Relaxed structures: YbBi2O4I

One point defect at a time was put into YbBi2O4I: O vacancy; Yb vacancy; Bi vacancy. The perfect cell has 32 atoms. Its lattice was held, and the atoms relaxed.

A neutral O vacancy in YbBi2O4I (P4/mmm), 32-atom cell, relaxed in r2SCAN:
{"group": "Imm2", "cell": {"a": 7.781, "b": 7.781, "c": 19.427}, "sites": [["Bi", "4d", 0, 0.2442, 0.6203], ["Bi", "4d", 0, 0.2497, 0.127], ["Bi", "4d", 0, 0.2555, 0.8748], ["Bi", "4d", 0, 0.2649, 0.3839], ["I", "4c", 0.2442, 0.5, 0.0008], ["I", "4c", 0.2476, 0, 0.9947], ["O", "2a", 0, 0, 0.1891], ["O", "2a", 0, 0, 0.6774], ["O", "2a", 0, 0, 0.8207], ["O", "2b", 0, 0.5, 0.1811], ["O", "2b", 0, 0.5, 0.329], ["O", "2b", 0, 0.5, 0.6733], ["O", "2b", 0, 0.5, 0.8178], ["O", "8e", 0.232, 0.2323, 0.3226], ["O", "8e", 0.2459, 0.2476, 0.6781], ["Yb", "4c", 0.2351, 0.5, 0.7435], ["Yb", "4c", 0.248, 0, 0.7488]]}

A neutral O vacancy in YbBi2O4I (P4/mmm), 32-atom cell, relaxed in PBEsol:
{"group": "Imm2", "cell": {"a": 7.75, "b": 7.75, "c": 19.026}, "sites": [["Bi", "4d", 0, 0.244, 0.1175], ["Bi", "4d", 0, 0.2494, 0.6243], ["Bi", "4d", 0, 0.2554, 0.3774], ["Bi", "4d", 0, 0.2646, 0.8866], ["I", "4c", 0.2434, 0.5, 0.5005], ["I", "4c", 0.2462, 0, 0.4964], ["O", "2a", 0, 0, 0.1766], ["O", "2a", 0, 0, 0.3216], ["O", "2a", 0, 0, 0.6883], ["O", "2b", 0, 0.5, 0.1721], ["O", "2b", 0, 0.5, 0.3183], ["O", "2b", 0, 0.5, 0.6803], ["O", "2b", 0, 0.5, 0.8291], ["O", "8e", 0.2322, 0.2318, 0.8235], ["O", "8e", 0.2457, 0.2474, 0.1773], ["Yb", "4c", 0.2347, 0.5, 0.2433], ["Yb", "4c", 0.2482, 0, 0.2487]]}

A neutral Yb vacancy in YbBi2O4I (P4/mmm), 32-atom cell, relaxed in r2SCAN:
{"group": "I4/mmm", "cell": {"a": 7.781, "c": 19.427}, "sites": [["Bi", "16m", 0.2465, 0.2465, 0.1234], ["I", "4d", 0, 0.5, 0.25], ["I", "4e", 0, 0, 0.2479], ["O", "16n", 0, 0.2439, 0.4324], ["O", "16n", 0, 0.2708, 0.074], ["Yb", "2b", 0, 0, 0.5], ["Yb", "4c", 0, 0.5, 0]]}

A neutral Yb vacancy in YbBi2O4I (P4/mmm), 32-atom cell, relaxed in PBEsol:
{"group": "I4/mmm", "cell": {"a": 7.75, "c": 19.026}, "sites": [["Bi", "16m", 0.2467, 0.2467, 0.1268], ["I", "4d", 0, 0.5, 0.25], ["I", "4e", 0, 0, 0.2482], ["O", "16n", 0, 0.2442, 0.431], ["O", "16n", 0, 0.2703, 0.0753], ["Yb", "2b", 0, 0, 0.5], ["Yb", "4c", 0, 0.5, 0]]}

A neutral Bi vacancy in YbBi2O4I (P4/mmm), 32-atom cell, relaxed in r2SCAN:
{"group": "I4mm", "cell": {"a": 7.781, "c": 19.427}, "sites": [["Bi", "2a", 0, 0, 0.1209], ["Bi", "2a", 0, 0, 0.6282], ["Bi", "2a", 0, 0, 0.8807], ["Bi", "4b", 0, 0.5, 0.1261], ["Bi", "4b", 0, 0.5, 0.3712], ["I", "8c", 0.2451, 0.2451, 0.5028], ["O", "8d", 0, 0.2386, 0.8231], ["O", "8d", 0, 0.2465, 0.178], ["O", "8d", 0, 0.2519, 0.6832], ["O", "8d", 0, 0.2812, 0.3091], ["Yb", "8c", 0.2467, 0.2467, 0.2529]]}

A neutral Bi vacancy in YbBi2O4I (P4/mmm), 32-atom cell, relaxed in PBEsol:
{"group": "I4mm", "cell": {"a": 7.75, "c": 19.026}, "sites": [["Bi", "2a", 0, 0, 0.1251], ["Bi", "2a", 0, 0, 0.3843], ["Bi", "2a", 0, 0, 0.6175], ["Bi", "4b", 0, 0.5, 0.123], ["Bi", "4b", 0, 0.5, 0.3743], ["I", "8c", 0.2455, 0.2455, 0.0027], ["O", "8d", 0, 0.2388, 0.3244], ["O", "8d", 0, 0.2464, 0.6769], ["O", "8d", 0, 0.2519, 0.1823], ["O", "8d", 0, 0.2798, 0.8104], ["Yb", "8c", 0.2465, 0.2465, 0.753]]}
